Crystal record: MgHg3ZnTe5 (R3m)

MgHg3ZnTe5 was derived from CdHg3ZnTe5 (R3m; itself made from Hg4ZnTe5 by substitution) by replacing Cd by Mg.

Method
r2SCAN: meta-GGA DFT (our DFT code), gave the structure
HSE06: hybrid DFT (our DFT code), relaxed for itself
PBEsol: plane-wave DFT (our DFT code), relaxed for itself

Computing times, on virtual CPUs of a shared AMD EPYC server
Method | k-points | One run
r2SCAN (our DFT code) | 6×6×6 | 2.6 min on 1 CPU
PBEsol (our DFT code) | 6×6×6 | 94 s on 1 CPU
r2SCAN+SOC (our DFT code) | 6×6×6 | 3 min on 4 CPUs
PBE0 (our DFT code) | 4×4×4 | 2.3 min on 4 CPUs
HSE06 (our DFT code) | 4×4×4 | 2.2 min on 4 CPUs
One run is the wall time to compute the 10-atom cell from scratch, at fixed geometry with those k-points, plus any analysis of its bands, orbitals and charges, which differs between methods. Semilocal runs correct the energies, forces and stresses of PBE0 (our DFT code) and HSE06 (our DFT code) for a coarse k-mesh, and a single run's time leaves them out.

Spin-orbit coupling is left out of the properties listed below, though the crystal holds Hg and Te. The HSE06 k-mesh is coarse, which can put its gap about 0.1 eV off.

Structure
The crystal is trigonal (R3m). Its primitive cell in extended XYZ format, in Å:
10
Lattice="2.2863 0 3.9599 2.2863 0 -3.9599 -2.2863 18.6421 1.32" pbc="T T T"
Zn 0 14.87 2.64
Mg 0 11.294 0
Te 0 2.701 0
Te 2.286 6.541 -1.32
Te 2.286 10.397 1.32
Te 0 14.106 0
Te 0 17.516 2.64
Hg 2.286 18.512 1.32
Hg 2.286 3.707 -1.32
Hg 2.286 7.55 1.32

Mg has 4 Te at 2.79 to 2.81 Å; Zn has 4 Te at 2.65 to 2.75 Å; Hg has 4 Te at 2.82 to 2.85 Å.

Properties
Property | r2SCAN | HSE06 | PBEsol
Band gap (eV) | 0.12 | 0.52 | 0.00
Formation energy (eV/atom) | −0.425 | −0.488 | −0.315
Volume per atom (Å³) | 33.75 | 33.75 | 32.95
Harmonic-mean electron mass (m_e) | n/a | 0.047 | n/a
Harmonic-mean hole mass (m_e) | n/a | 0.13 | n/a

The r2SCAN gap is so narrow that the bands may be crossed or inverted. PBE0 typically makes a semiconductor's gap 0.5 eV too wide. The hybrid PBE0 in our DFT code disagrees on the band gap, giving 1.10 eV. SOGGA11 in the program VASP disagrees on the volume per atom, giving 36.58 Å³.

Stability
At 0 K, r2SCAN finds no imaginary vibration at the zone centre, though the machine-learned potential PET-OMAD-S finds a vibration that is very soft or unstable.